Crystal record: RuRhCo2Al4 (I4/mmm)

The starting structure is that of RuCoAl2 (P4/mmm), with 1/2 of the Ru replaced by Rh in one ordered arrangement.

Method
r2SCAN: meta-GGA DFT (our DFT code), gave the structure
HSE06: hybrid DFT (our DFT code), relaxed for itself
PBEsol: plane-wave DFT (our DFT code), relaxed for itself

Computing times, on virtual CPUs of a shared AMD EPYC server
Method | k-points | One run
r2SCAN (our DFT code) | 10×10×10 | 66 s on 1 CPU
r2SCAN (VASP) | 10×10×10 | not given
PBEsol (our DFT code) | 10×10×10 | 49 s on 1 CPU
SCAN+rVV10 (VASP) | 10×10×10 | not given
r2SCAN (our DFT code, second run) | 10×10×10 | 38 s on 1 CPU
HSE06 (our DFT code) | 8×8×8 | 85 s on 6 CPUs
One run is the wall time to compute the 8-atom cell from scratch, at fixed geometry with those k-points, plus any analysis of its bands, orbitals and charges, which differs between methods.

The properties listed below are for a state with no moment on Co. HSE06 tends to make a metal's bands too wide and its moments too large, so a GGA is often nearer to measurement. The density of states is a broadened average over interpolated bands, and can be 20% or more from the value at the Fermi level itself. The k-mesh alone can make changes of about 3% in the density of states, so its trend here is hardly resolved.

Structure
The crystal is tetragonal (I4/mmm). Its primitive cell in fractional coordinates:
a, b, c = 4.122, 4.122, 6.479 Å; α, β, γ = 108.55°, 71.45°, 90°
Al 0.129 0.371 0.7419
Al 0.871 0.629 0.2581
Al 0.629 0.871 0.7419
Al 0.371 0.129 0.2581
Co 0.2498 0.7502 0.5004
Co 0.7502 0.2498 0.4996
Ru 0.5 0.5 0
Rh 0 0 0

Properties
Formation energy (eV/atom): r2SCAN gives −0.757, HSE06 gives −0.807, PBEsol gives −0.751
Volume per atom (Å³): r2SCAN gives 12.29, HSE06 gives 12.16, PBEsol gives 12.24
Bulk modulus (GPa): HSE06 gives 211, PBEsol gives 204
Density of states at E_F (states/eV per atom): r2SCAN gives 0.24, HSE06 gives 0.16, PBEsol gives 0.28
Shear modulus (GPa): HSE06 gives 142, PBEsol gives 127
Debye temperature from elasticity (K): HSE06 gives 631, PBEsol gives 599

It has no band gap in r2SCAN. It has none in HSE06 either. The machine-learned potential SevenNet-l3i5 disagrees on the shear modulus, giving 82 GPa.

Stability
At 0 K, PBEsol finds no imaginary vibration at the zone centre.